Computed properties of Ta3Nb4 (R3m)

This crystal was built from Ta3Mo4 (I4/mmm) by relaxing it anew from a structure of space group R3m, then replacing Mo by Nb.

How was it computed?
The geometry is from r2SCAN (VASP, 450 eV cutoff) under symmetry constraints. Single-point runs followed with vdW-DF3-opt1 (Quantum ESPRESSO). Values from PBEsol (VASP) and the machine-learned potential SevenNet-0 follow a separate relaxation.

Computing times, on virtual CPUs of a shared Intel Xeon server
Method | k-points | One run
r2SCAN (VASP) | 9×9×9 | not given
PBEsol (VASP) | 9×9×9 | not given
vdW-DF3-opt1 (Quantum ESPRESSO) | 9×9×9 | 5.3 min on 6 CPUs
SevenNet-0 | n/a | under 1 s on 1 CPU
One run is the wall time to compute the 7-atom cell from scratch, at fixed geometry with those k-points, plus any analysis of its bands, orbitals and charges, which differs between methods.

vdW-DF3-opt1 is a nonlocal van der Waals functional of the third generation, whose exchange and kernel were fitted together to molecular dimers. The density of states is a broadened average over interpolated bands, and can be 20% or more from the value at the Fermi level itself.

Where are the atoms?
The crystal is trigonal (R3m). Its primitive cell in JSON:
{"lattice_angstrom": [[2.3391, 4.0514, 0.0], [-2.3391, 4.0514, 0.0], [0.0, -2.7009, 6.6595]], "species": ["Nb", "Nb", "Nb", "Nb", "Ta", "Ta", "Ta"], "fractional": [[0.7135, 0.7135, 0.1406], [0.4275, 0.4275, 0.2824], [0.2838, 0.2838, 0.8513], [0.1426, 0.1426, 0.4279], [0.9981, 0.9981, 0.9942], [0.8559, 0.8559, 0.5676], [0.5717, 0.5717, 0.715]]}

What does the calculation predict?
Property | r2SCAN | PBEsol | SevenNet-0 | vdW-DF3-opt1
Formation energy (eV/atom) | −0.001 | −0.003 | −0.013 | n/a
Volume per atom (Å³) | 18.03 | 17.56 | 18.30 | n/a
Bulk modulus (GPa) | n/a | n/a | 183 | n/a
Density of states at E_F (states/eV per atom) | 1.35 | 1.41 | n/a | 1.46

It has no band gap in r2SCAN, and the states at the Fermi level are mainly Nb d and Ta d.

What is known of its stability?
At 0 K, SevenNet-0 finds no imaginary vibration in a supercell of 56 atoms.